Tetragonal VMo4Ge3 from first principles

The starting structure is a calculated one, made by putting other elements into a structure from the Materials Project or the Crystallography Open Database and relaxing it with the learned potential PET-OMat.

Structure relaxed by r2SCAN in our DFT code. Also run on that structure: the hybrid HSE06 (our DFT code). Relaxed separately: PBEsol (our DFT code).

Computing times, on virtual CPUs of a shared AMD EPYC server
Method | k-points | One run
r2SCAN (our DFT code) | 7×7×7 | 2.2 min on 1 CPU
r2SCAN (VASP) | 7×7×7 | not given
PBEsol (our DFT code) | 7×7×7 | 88 s on 1 CPU
r2SCAN (our DFT code, second run) | 7×7×7 | 63 s on 2 CPUs
HSE06 (our DFT code) | 7×7×7 | 1.8 min on 16 CPUs
One run is the wall time to compute the 16-atom cell from scratch, at fixed geometry with those k-points, plus any analysis of its bands, orbitals and charges, which differs between methods.

HSE06 tends to make a metal's bands too wide and its moments too large, so a GGA is often nearer to measurement. The density of states is a broadened average over interpolated bands, and can be 20% or more from the value at the Fermi level itself.

data_VMo4Ge3
_symmetry_space_group_name_H-M 'I4/mcm'
_symmetry_Int_Tables_number 140
_cell_length_a 9.815
_cell_length_b 9.815
_cell_length_c 4.882
_cell_angle_alpha 90
_cell_angle_beta 90
_cell_angle_gamma 90
loop_
_atom_site_label
_atom_site_fract_x
_atom_site_fract_y
_atom_site_fract_z
V1 0 0.5 0.25
Ge1 0 0 0.25
Ge2 0.338 0.162 0
Mo1 0.0798 0.2313 0

Property | Method and value
Formation energy (eV/atom) | r2SCAN gives −0.196, PBEsol gives −0.255
Volume per atom (Å³) | r2SCAN gives 14.70, PBEsol gives 14.46
Bulk modulus (GPa) | PBEsol gives 229
Density of states within 0.4 eV of E_F (states/eV per atom) | r2SCAN gives 0.58, HSE06 gives 0.43, PBEsol gives 0.63
Shear modulus (GPa) | PBEsol gives 112
Debye temperature from elasticity (K) | PBEsol gives 471

It has no band gap in r2SCAN, and the states at the Fermi level are mainly Mo d and V d. It has none in HSE06 either.

At 0 K, PBEsol finds no imaginary vibration at the zone centre.